Computed properties of GdMn2AlAs (I4mm)

The starting structure is that of GdMn2Ge2 (I4/mmm), with Ge replaced by equal parts of Al and As in one ordered arrangement.

Method
Structure relaxed by PBEsol in the program VASP. Also run on that structure: r2SCAN (VASP). Relaxed separately: the machine-learned potential SevenNet-0.

Computing times, on virtual CPUs of a shared server
Method | k-points | One run
PBEsol (VASP) | 10×10×10 | 8.5 min on 8 CPUs
r2SCAN (VASP) | 10×10×10 | 9 min on 12 CPUs
SevenNet-0 | n/a | under 1 s on 1 CPU
One run is the wall time to compute the 5-atom cell from scratch, at fixed geometry with those k-points, plus any analysis of its bands, orbitals and charges, which differs between methods.

The density of states is a broadened average over interpolated bands, and can be 20% or more from the value at the Fermi level itself. The formation energy's elemental references include antiferromagnetic fcc Mn. PBEsol: The 4f electrons are frozen in the core as in Lu3+, so there are no 4f levels or moments; without U the 4f levels lie too near the Fermi level. r2SCAN: The 4f electrons are frozen in the core as in Lu3+, so there are no 4f levels or moments; without U the 4f levels lie too near the Fermi level. Bulk GdMn2AlAs was computed with parallel spins. At its relaxed geometry under PBEsol, one antiparallel start ends about 50 meV per magnetic atom higher, and no other order was tried.

Properties
Formation energy (eV/atom): PBEsol gives −0.450, SevenNet-0 gives −0.505
Spin moment per atom (μB): PBEsol gives 2.17, r2SCAN gives 2.41
Volume per atom (Å³): PBEsol gives 16.44, SevenNet-0 gives 16.75
Bulk modulus (GPa): SevenNet-0 gives 88
Density of states at E_F (states/eV per atom): PBEsol gives 0.68, r2SCAN gives 0.63

It has no band gap in PBEsol, and the states at the Fermi level are mainly Mn d.

Stability
At 0 K, SevenNet-0 finds no imaginary vibration in a supercell of 40 atoms.

Structure
The crystal is tetragonal, I4mm (No. 107), with a = 3.911 Å, c = 10.744 Å. Its sites are Al 2a (0, 0, 0.6198); Mn 4b (0, 1/2, 0.2513); As 2a (0, 0, 0.3812); Gd 2a (0, 0, 0.9965).